Relaxed structures: Ag2PdO2

Films of Ag2PdO2 with (010) faces were cut to different thicknesses. Each has the bulk's composition, and bare surfaces. The in-plane lattice was held at the bulk's, and all atoms relaxed.

The (010) surface of Ag2PdO2 (Immm), 4.5 Å film, relaxed in r2SCAN (VASP):
10
Lattice="9.9331 0 0 0 3.0139 0 0 0 15.248" pbc="T T F"
O 3.595 0 6.344
O 6.338 0 6.344
Pd 4.967 1.507 6.446
Ag 1.528 1.507 6.61
Ag 8.405 1.507 6.61
Ag 3.438 0 8.638
Ag 6.495 0 8.638
Pd 0 0 8.802
O 1.372 1.507 8.904
O 8.561 1.507 8.904

The (010) surface of Ag2PdO2 (Immm), 4.5 Å film, relaxed in PBEsol (VASP):
10
Lattice="9.9075 0 0 0 2.9781 0 0 0 15.248" pbc="T T F"
O 3.6 0 6.266
O 6.308 0 6.266
Pd 4.954 1.489 6.374
Ag 1.474 1.489 6.705
Ag 8.433 1.489 6.705
Ag 3.479 0 8.543
Ag 6.428 0 8.543
Pd 0 0 8.874
O 1.354 1.489 8.982
O 8.553 1.489 8.982

The (010) surface of Ag2PdO2 (Immm), 6.7 Å film, relaxed in r2SCAN (VASP):
15
Lattice="9.9331 0 0 0 3.0139 0 0 0 17.496" pbc="T T F"
Ag 1.497 1.507 6.438
Ag 8.436 1.507 6.438
O 3.589 0 6.538
O 6.344 0 6.538
Pd 4.967 1.507 6.515
Pd 0 0 8.748
Ag 3.518 0 8.748
Ag 6.415 0 8.748
O 1.365 1.507 8.748
O 8.568 1.507 8.748
O 3.589 0 10.958
O 6.344 0 10.958
Pd 4.967 1.507 10.981
Ag 1.497 1.507 11.058
Ag 8.436 1.507 11.058

The (010) surface of Ag2PdO2 (Immm), 6.7 Å film, relaxed in PBEsol (VASP):
15
Lattice="9.9075 0 0 0 2.9781 0 0 0 17.496" pbc="T T F"
Ag 1.39 1.489 6.433
Ag 8.518 1.489 6.433
O 3.592 0 6.592
O 6.315 0 6.592
Pd 4.954 1.489 6.585
Pd 0 0 8.748
Ag 3.487 0 8.748
Ag 6.421 0 8.748
O 1.381 1.489 8.748
O 8.526 1.489 8.748
O 3.592 0 10.904
O 6.315 0 10.904
Pd 4.954 1.489 10.911
Ag 1.39 1.489 11.063
Ag 8.518 1.489 11.063

The (010) surface of Ag2PdO2 (Immm), 9.0 Å film, relaxed in r2SCAN (VASP):
20
Lattice="9.9331 0 0 0 3.0139 0 0 0 19.744" pbc="T T F"
Pd 4.967 1.507 6.445
O 3.584 0 6.455
O 6.349 0 6.455
Ag 1.487 1.507 6.497
Ag 8.446 1.507 6.497
Ag 3.529 0 8.668
Ag 6.404 0 8.668
Pd 0 0 8.776
O 1.368 1.507 8.856
O 8.565 1.507 8.856
O 3.598 0 10.888
O 6.335 0 10.888
Pd 4.967 1.507 10.968
Ag 1.437 1.507 11.076
Ag 8.496 1.507 11.076
Ag 3.479 0 13.247
Ag 6.454 0 13.247
Pd 0 0 13.299
O 1.383 1.507 13.289
O 8.55 1.507 13.289

The (010) surface of Ag2PdO2 (Immm), 9.0 Å film, relaxed in PBEsol (VASP):
20
Lattice="9.9075 0 0 0 2.9781 0 0 0 19.744" pbc="T T F"
O 3.592 0 6.277
O 6.316 0 6.277
Pd 4.954 1.489 6.339
Ag 1.402 1.489 6.759
Ag 8.505 1.489 6.759
Ag 3.459 0 8.429
Ag 6.448 0 8.429
Pd 0 0 9.084
O 1.361 1.489 9.164
O 8.546 1.489 9.164
O 3.593 0 10.58
O 6.315 0 10.58
Pd 4.954 1.489 10.66
Ag 1.495 1.489 11.315
Ag 8.413 1.489 11.315
Ag 3.552 0 12.985
Ag 6.356 0 12.985
Pd 0 0 13.405
O 1.362 1.489 13.467
O 8.546 1.489 13.467
